Relaxed structures: YCo4B

In YCo4B, the spins of the Co atoms were started parallel, alternating in sign from one plane of Co to the next, or absent. The atoms, the lattice and the sizes of the moments relaxed in each state.

YCo4B (P6/mmm), spins ferromagnetic, relaxed in PBE (GPAW):
{"group": "P6/mmm", "cell": {"a": 5.013, "c": 6.829}, "sites": [["B", "2d", "1/3", "2/3", 0.5], ["Co", "2c", "1/3", "2/3", 0], ["Co", "6i", 0, 0.5, 0.2879], ["Y", "1a", 0, 0, 0], ["Y", "1b", 0, 0, 0.5]]}

YCo4B (P6/mmm), no spin, relaxed in PBE (GPAW):
{"group": "P6/mmm", "cell": {"a": 4.948, "c": 6.871}, "sites": [["B", "2d", "1/3", "2/3", 0.5], ["Co", "2c", "1/3", "2/3", 0], ["Co", "6i", 0, 0.5, 0.2839], ["Y", "1a", 0, 0, 0], ["Y", "1b", 0, 0, 0.5]]}
